Computed properties of YFe2C6 (P-31m)

This crystal was built from YMn2O6 (P-31m) by replacing Mn by Zn, then replacing Zn by Fe, then replacing O by C.

Structure relaxed by PBEsol in the program VASP. Also run on that structure: optB88-vdW+U+SOC (VASP; U = 4 eV on Fe d) and r2SCAN (Quantum ESPRESSO).

Computing times, on virtual CPUs of a shared Intel Xeon server
Method | k-points | One run
PBEsol (VASP) | 7×7×6 | not given
optB88-vdW+U+SOC (VASP) | 7×7×6 | not given
r2SCAN (Quantum ESPRESSO) | 7×7×6 | 3.7 min on 8 CPUs
SCAN+rVV10 (VASP) | 7×7×6 | not given
PBEsol+DMFT (w2dynamics) | 10×6×6 | not given
One run is the wall time to compute the 9-atom cell from scratch, at fixed geometry with those k-points, plus any analysis of its bands, orbitals and charges, which differs between methods. DMFT's k-points and times are for primitive cells, which can have fewer atoms, and one run covers its bands and all the iterations of its loop.

The cell's proportions changed by 70% as it relaxed. A machine-learned potential finds that this structure, once disturbed, distorts and gains at least 360 meV per atom. The properties listed below are for a state with no moment on Fe. The formation energy's elemental references include diamond-cubic C. The density of states is a broadened average over interpolated bands, and can be 20% or more from the value at the Fermi level itself. A review of the runs doubts the formation energy, density of states and volume per atom, as the cell's symmetry or starting geometry may have kept it from a lower structure.

data_YFe2C6
_symmetry_space_group_name_H-M 'P-31m'
_symmetry_Int_Tables_number 162
_cell_length_a 5.973
_cell_length_b 5.973
_cell_length_c 3.508
_cell_angle_alpha 90
_cell_angle_beta 90
_cell_angle_gamma 120
loop_
_atom_site_label
_atom_site_fract_x
_atom_site_fract_y
_atom_site_fract_z
C1 0 0.4139 0.3642
Fe1 0.3333 0.6667 0.5
Y1 0 0 0

At 0 K, PBEsol finds it unstable, with imaginary vibration at the zone centre (down to 253i cm⁻¹). In PBEsol it is unstable against its elements.

Property | Method and value
Formation energy (eV/atom) | PBEsol gives 1.134
Volume per atom (Å³) | PBEsol gives 12.04
Density of states at E_F (states/eV per atom) | PBEsol gives 0.53, optB88-vdW+U+SOC gives 0.43, r2SCAN gives 0.47
Highest phonon at Γ (cm⁻¹) | PBEsol gives 1171

It has no band gap in PBEsol, and the states at the Fermi level are mainly Fe d. Dynamical mean-field theory (PBEsol+DMFT in w2dynamics; U = 7.2 eV and J = 0.82 eV on Fe d) describes the paramagnet at 600 K. Such results depend on U and J. The paramagnet is a Fermi liquid. It has a mass enhancement of 1.6 and no large unscreened d moment.